Relaxed structures: ZrNbN2

In ZrNbN2, every Zr atom was replaced by Ti or Hf. Each began in the structure of ZrNbN2, and the atoms and the lattice relaxed within its symmetry.

ZrNbN2 (Imma), unstable to distortion according to a learned potential, relaxed in PBE (VASP):
{"group": "Imma", "cell": {"a": 6.401, "b": 9.039, "c": 6.385}, "sites": [["N", "4e", 0, 0.25, 0.0015], ["N", "4e", 0, 0.25, 0.5008], ["N", "8g", 0.25, 0.0002, 0.25], ["Nb", "4b", 0, 0, 0.5], ["Nb", "4d", 0.25, 0.25, 0.75], ["Zr", "4a", 0, 0, 0], ["Zr", "4c", 0.25, 0.25, 0.25]]}

ZrNbN2 (Imma), unstable to distortion according to a learned potential, relaxed in WC (SIESTA):
{"group": "Imma", "cell": {"a": 6.346, "b": 8.96, "c": 6.332}, "sites": [["N", "4e", 0, 0.25, 0.5038], ["N", "4e", 0, 0.25, 0.998], ["N", "8g", 0.25, 0.0015, 0.75], ["Nb", "4b", 0, 0, 0.5], ["Nb", "4d", 0.25, 0.25, 0.75], ["Zr", "4a", 0, 0, 0], ["Zr", "4c", 0.25, 0.25, 0.25]]}

TiNbN2 (Imma), unstable to distortion according to a learned potential, relaxed in r2SCAN (VASP):
{"group": "Imma", "cell": {"a": 6.109, "b": 8.665, "c": 6.138}, "sites": [["N", "4e", 0, 0.25, 0.0096], ["N", "4e", 0, 0.25, 0.4888], ["N", "8g", 0.25, 0.0051, 0.25], ["Nb", "4b", 0, 0, 0.5], ["Nb", "4d", 0.25, 0.25, 0.75], ["Ti", "4a", 0, 0, 0], ["Ti", "4c", 0.25, 0.25, 0.25]]}

TiNbN2 (Imma), unstable to distortion according to a learned potential, relaxed in PBEsol (Quantum ESPRESSO):
{"group": "Imma", "cell": {"a": 6.066, "b": 8.598, "c": 6.086}, "sites": [["N", "4e", 0, 0.25, 0.0091], ["N", "4e", 0, 0.25, 0.4896], ["N", "8g", 0.25, 0.0049, 0.25], ["Nb", "4b", 0, 0, 0.5], ["Nb", "4d", 0.25, 0.25, 0.75], ["Ti", "4a", 0, 0, 0], ["Ti", "4c", 0.25, 0.25, 0.25]]}

TiNbN2 (Imma), unstable to distortion according to a learned potential, relaxed in PBE (VASP):
{"group": "Imma", "cell": {"a": 6.149, "b": 8.721, "c": 6.177}, "sites": [["N", "4e", 0, 0.25, 0.0109], ["N", "4e", 0, 0.25, 0.4878], ["N", "8g", 0.25, 0.0058, 0.25], ["Nb", "4b", 0, 0, 0.5], ["Nb", "4d", 0.25, 0.25, 0.75], ["Ti", "4a", 0, 0, 0], ["Ti", "4c", 0.25, 0.25, 0.25]]}

TiNbN2 (Imma), unstable to distortion according to a learned potential, relaxed in WC (SIESTA):
{"group": "Imma", "cell": {"a": 6.094, "b": 8.637, "c": 6.115}, "sites": [["N", "4e", 0, 0.25, 0.0093], ["N", "4e", 0, 0.25, 0.4894], ["N", "8g", 0.25, 0.005, 0.25], ["Nb", "4b", 0, 0, 0.5], ["Nb", "4d", 0.25, 0.25, 0.75], ["Ti", "4a", 0, 0, 0], ["Ti", "4c", 0.25, 0.25, 0.25]]}

HfNbN2 (Imma), unstable to distortion according to a learned potential, relaxed in r2SCAN (VASP):
{"group": "Imma", "cell": {"a": 6.316, "b": 8.924, "c": 6.317}, "sites": [["Hf", "4a", 0, 0, 0], ["Hf", "4c", 0.25, 0.25, 0.25], ["N", "4e", 0, 0.25, 0.0083], ["N", "4e", 0, 0.25, 0.4946], ["N", "8g", 0.25, 0.0036, 0.25], ["Nb", "4b", 0, 0, 0.5], ["Nb", "4d", 0.25, 0.25, 0.75]]}

HfNbN2 (Imma), unstable to distortion according to a learned potential, relaxed in WC (SIESTA):
{"group": "Imma", "cell": {"a": 6.305, "b": 8.91, "c": 6.299}, "sites": [["Hf", "4a", 0, 0, 0], ["Hf", "4c", 0.25, 0.25, 0.25], ["N", "4e", 0, 0.25, 0.0052], ["N", "4e", 0, 0.25, 0.4971], ["N", "8g", 0.25, 0.0021, 0.25], ["Nb", "4b", 0, 0, 0.5], ["Nb", "4d", 0.25, 0.25, 0.75]]}

TiNbN2 (Imma), held on the lattice of ZrNbN2, relaxed in r2SCAN (VASP):
{"group": "Imma", "cell": {"a": 6.366, "b": 8.993, "c": 6.356}, "sites": [["N", "4e", 0, 0.25, 0.0069], ["N", "4e", 0, 0.25, 0.4913], ["N", "8g", 0.25, 0.004, 0.25], ["Nb", "4b", 0, 0, 0.5], ["Nb", "4d", 0.25, 0.25, 0.75], ["Ti", "4a", 0, 0, 0], ["Ti", "4c", 0.25, 0.25, 0.25]]}

TiNbN2 (Imma), held on the lattice of ZrNbN2, relaxed in PBEsol (Quantum ESPRESSO):
{"group": "Imma", "cell": {"a": 6.314, "b": 8.922, "c": 6.305}, "sites": [["N", "4e", 0, 0.25, 0.0066], ["N", "4e", 0, 0.25, 0.4919], ["N", "8g", 0.25, 0.0037, 0.25], ["Nb", "4b", 0, 0, 0.5], ["Nb", "4d", 0.25, 0.25, 0.75], ["Ti", "4a", 0, 0, 0], ["Ti", "4c", 0.25, 0.25, 0.25]]}

TiNbN2 (Imma), held on the lattice of ZrNbN2, relaxed in WC (SIESTA):
{"group": "Imma", "cell": {"a": 6.346, "b": 8.959, "c": 6.332}, "sites": [["N", "4e", 0, 0.25, 0.007], ["N", "4e", 0, 0.25, 0.4915], ["N", "8g", 0.25, 0.0039, 0.25], ["Nb", "4b", 0, 0, 0.5], ["Nb", "4d", 0.25, 0.25, 0.75], ["Ti", "4a", 0, 0, 0], ["Ti", "4c", 0.25, 0.25, 0.25]]}
